Relaxed structures: Pd3In

In Pd3In, one In atom in 8 was replaced by Ni, Cu or Pt. All runs used one cell of 32 atoms, in which the atoms and the lattice relaxed.

Pd3In (I4/mmm), relaxed in HSE03:
{"group": "I4/mmm", "cell": {"a": 4.139, "c": 7.497}, "sites": [["In", "2b", 0, 0, 0.5], ["Pd", "2a", 0, 0, 0], ["Pd", "4d", 0, 0.5, 0.25]]}

Ni substituting for In in Pd3In (I4/mmm), 1 in 8, spin-polarized, relaxed in r2SCAN:
{"group": "I4/mmm", "cell": {"a": 8.131, "c": 15.26}, "sites": [["In", "2b", 0, 0, 0.5], ["In", "4c", 0, 0.5, 0], ["In", "8f", 0.25, 0.25, 0.25], ["Ni", "2a", 0, 0, 0], ["Pd", "4d", 0, 0.5, 0.25], ["Pd", "4e", 0, 0, 0.2523], ["Pd", "8h", 0.242, 0.242, 0], ["Pd", "16n", 0, 0.2452, 0.1246], ["Pd", "16n", 0, 0.2513, 0.3769]]}

Ni substituting for In in Pd3In (I4/mmm), 1 in 8, spin-polarized, relaxed in PBEsol:
{"group": "I4/mmm", "cell": {"a": 8.042, "c": 15.232}, "sites": [["In", "2b", 0, 0, 0.5], ["In", "4c", 0, 0.5, 0], ["In", "8f", 0.25, 0.25, 0.25], ["Ni", "2a", 0, 0, 0], ["Pd", "4d", 0, 0.5, 0.25], ["Pd", "4e", 0, 0, 0.252], ["Pd", "8h", 0.2433, 0.2433, 0], ["Pd", "16n", 0, 0.2445, 0.1238], ["Pd", "16n", 0, 0.2515, 0.3765]]}

Ni substituting for In in Pd3In (I4/mmm), 1 in 8, spin-polarized, relaxed in r2SCAN+rVV10:
{"group": "I4/mmm", "cell": {"a": 8.089, "c": 15.201}, "sites": [["In", "2b", 0, 0, 0.5], ["In", "4c", 0, 0.5, 0], ["In", "8f", 0.25, 0.25, 0.25], ["Ni", "2a", 0, 0, 0], ["Pd", "4d", 0, 0.5, 0.25], ["Pd", "4e", 0, 0, 0.2523], ["Pd", "8h", 0.2423, 0.2423, 0], ["Pd", "16n", 0, 0.2452, 0.1245], ["Pd", "16n", 0, 0.2513, 0.3769]]}

Ni substituting for In in Pd3In (I4/mmm), 1 in 8, spin-polarized, relaxed in HSE03:
{"group": "I4/mmm", "cell": {"a": 8.191, "c": 15.128}, "sites": [["In", "2b", 0, 0, 0.5], ["In", "4c", 0, 0.5, 0], ["In", "8f", 0.25, 0.25, 0.25], ["Ni", "2a", 0, 0, 0], ["Pd", "4d", 0, 0.5, 0.25], ["Pd", "4e", 0, 0, 0.2511], ["Pd", "8h", 0.2466, 0.2466, 0], ["Pd", "16n", 0, 0.246, 0.1239], ["Pd", "16n", 0, 0.251, 0.3759]]}

Ni substituting for In in Pd3In (I4/mmm), 1 in 8, spin-polarized, relaxed in HSE06:
{"group": "I4/mmm", "cell": {"a": 8.211, "c": 15.024}, "sites": [["In", "2b", 0, 0, 0.5], ["In", "4c", 0, 0.5, 0], ["In", "8f", 0.25, 0.25, 0.25], ["Ni", "2a", 0, 0, 0], ["Pd", "4d", 0, 0.5, 0.25], ["Pd", "4e", 0, 0, 0.251], ["Pd", "8h", 0.2468, 0.2468, 0], ["Pd", "16n", 0, 0.246, 0.1239], ["Pd", "16n", 0, 0.251, 0.3758]]}

Cu substituting for In in Pd3In (I4/mmm), 1 in 8, relaxed in r2SCAN:
{"group": "I4/mmm", "cell": {"a": 8.15, "c": 15.188}, "sites": [["Cu", "2a", 0, 0, 0], ["In", "2b", 0, 0, 0.5], ["In", "4c", 0, 0.5, 0], ["In", "8f", 0.25, 0.25, 0.25], ["Pd", "4d", 0, 0.5, 0.25], ["Pd", "4e", 0, 0, 0.2512], ["Pd", "8h", 0.2458, 0.2458, 0], ["Pd", "16n", 0, 0.2451, 0.1235], ["Pd", "16n", 0, 0.2512, 0.3759]]}

Cu substituting for In in Pd3In (I4/mmm), 1 in 8, relaxed in PBEsol:
{"group": "I4/mmm", "cell": {"a": 8.078, "c": 15.125}, "sites": [["Cu", "2a", 0, 0, 0], ["In", "2b", 0, 0, 0.5], ["In", "4c", 0, 0.5, 0], ["In", "8f", 0.25, 0.25, 0.25], ["Pd", "4d", 0, 0.5, 0.25], ["Pd", "4e", 0, 0, 0.2513], ["Pd", "8h", 0.2456, 0.2456, 0], ["Pd", "16n", 0, 0.2448, 0.1235], ["Pd", "16n", 0, 0.2513, 0.3759]]}

Cu substituting for In in Pd3In (I4/mmm), 1 in 8, relaxed in r2SCAN+rVV10:
{"group": "I4/mmm", "cell": {"a": 8.108, "c": 15.127}, "sites": [["Cu", "2a", 0, 0, 0], ["In", "2b", 0, 0, 0.5], ["In", "4c", 0, 0.5, 0], ["In", "8f", 0.25, 0.25, 0.25], ["Pd", "4d", 0, 0.5, 0.25], ["Pd", "4e", 0, 0, 0.2512], ["Pd", "8h", 0.2458, 0.2458, 0], ["Pd", "16n", 0, 0.245, 0.1235], ["Pd", "16n", 0, 0.2512, 0.3759]]}

Cu substituting for In in Pd3In (I4/mmm), 1 in 8, relaxed in HSE03:
{"group": "I4/mmm", "cell": {"a": 8.203, "c": 15.087}, "sites": [["Cu", "2a", 0, 0, 0], ["In", "2b", 0, 0, 0.5], ["In", "4c", 0, 0.5, 0], ["In", "8f", 0.25, 0.25, 0.25], ["Pd", "4d", 0, 0.5, 0.25], ["Pd", "4e", 0, 0, 0.2509], ["Pd", "8h", 0.2469, 0.2469, 0], ["Pd", "16n", 0, 0.2458, 0.1238], ["Pd", "16n", 0, 0.251, 0.3757]]}

Cu substituting for In in Pd3In (I4/mmm), 1 in 8, relaxed in HSE06:
{"group": "I4/mmm", "cell": {"a": 8.22, "c": 14.989}, "sites": [["Cu", "2a", 0, 0, 0], ["In", "2b", 0, 0, 0.5], ["In", "4c", 0, 0.5, 0], ["In", "8f", 0.25, 0.25, 0.25], ["Pd", "4d", 0, 0.5, 0.25], ["Pd", "4e", 0, 0, 0.2509], ["Pd", "8h", 0.2471, 0.2471, 0], ["Pd", "16n", 0, 0.2458, 0.1238], ["Pd", "16n", 0, 0.251, 0.3756]]}

Pt substituting for In in Pd3In (I4/mmm), 1 in 8, relaxed in r2SCAN:
{"group": "I4/mmm", "cell": {"a": 8.117, "c": 15.388}, "sites": [["In", "2b", 0, 0, 0.5], ["In", "4c", 0, 0.5, 0], ["In", "8f", 0.25, 0.25, 0.25], ["Pd", "4d", 0, 0.5, 0.25], ["Pd", "4e", 0, 0, 0.2522], ["Pd", "8h", 0.2453, 0.2453, 0], ["Pd", "16n", 0, 0.248, 0.1254], ["Pd", "16n", 0, 0.251, 0.3762], ["Pt", "2a", 0, 0, 0]]}

Pt substituting for In in Pd3In (I4/mmm), 1 in 8, relaxed in PBEsol:
{"group": "I4/mmm", "cell": {"a": 8.042, "c": 15.335}, "sites": [["In", "2b", 0, 0, 0.5], ["In", "4c", 0, 0.5, 0], ["In", "8f", 0.25, 0.25, 0.25], ["Pd", "4d", 0, 0.5, 0.25], ["Pd", "4e", 0, 0, 0.2521], ["Pd", "8h", 0.245, 0.245, 0], ["Pd", "16n", 0, 0.2477, 0.1252], ["Pd", "16n", 0, 0.251, 0.3762], ["Pt", "2a", 0, 0, 0]]}

Pt substituting for In in Pd3In (I4/mmm), 1 in 8, relaxed in r2SCAN+rVV10:
{"group": "I4/mmm", "cell": {"a": 8.073, "c": 15.337}, "sites": [["In", "2b", 0, 0, 0.5], ["In", "4c", 0, 0.5, 0], ["In", "8f", 0.25, 0.25, 0.25], ["Pd", "4d", 0, 0.5, 0.25], ["Pd", "4e", 0, 0, 0.2521], ["Pd", "8h", 0.2455, 0.2455, 0], ["Pd", "16n", 0, 0.248, 0.1253], ["Pd", "16n", 0, 0.2509, 0.3762], ["Pt", "2a", 0, 0, 0]]}

Pt substituting for In in Pd3In (I4/mmm), 1 in 8, relaxed in HSE03:
{"group": "I4/mmm", "cell": {"a": 8.152, "c": 15.318}, "sites": [["In", "2b", 0, 0, 0.5], ["In", "4c", 0, 0.5, 0], ["In", "8f", 0.25, 0.25, 0.25], ["Pd", "4d", 0, 0.5, 0.25], ["Pd", "4e", 0, 0, 0.2521], ["Pd", "8h", 0.2457, 0.2457, 0], ["Pd", "16n", 0, 0.248, 0.1254], ["Pd", "16n", 0, 0.251, 0.3762], ["Pt", "2a", 0, 0, 0]]}

Pt substituting for In in Pd3In (I4/mmm), 1 in 8, relaxed in HSE06:
{"group": "I4/mmm", "cell": {"a": 8.153, "c": 15.283}, "sites": [["In", "2b", 0, 0, 0.5], ["In", "4c", 0, 0.5, 0], ["In", "8f", 0.25, 0.25, 0.25], ["Pd", "4d", 0, 0.5, 0.25], ["Pd", "4e", 0, 0, 0.2521], ["Pd", "8h", 0.2459, 0.2459, 0], ["Pd", "16n", 0, 0.248, 0.1255], ["Pd", "16n", 0, 0.251, 0.3761], ["Pt", "2a", 0, 0, 0]]}
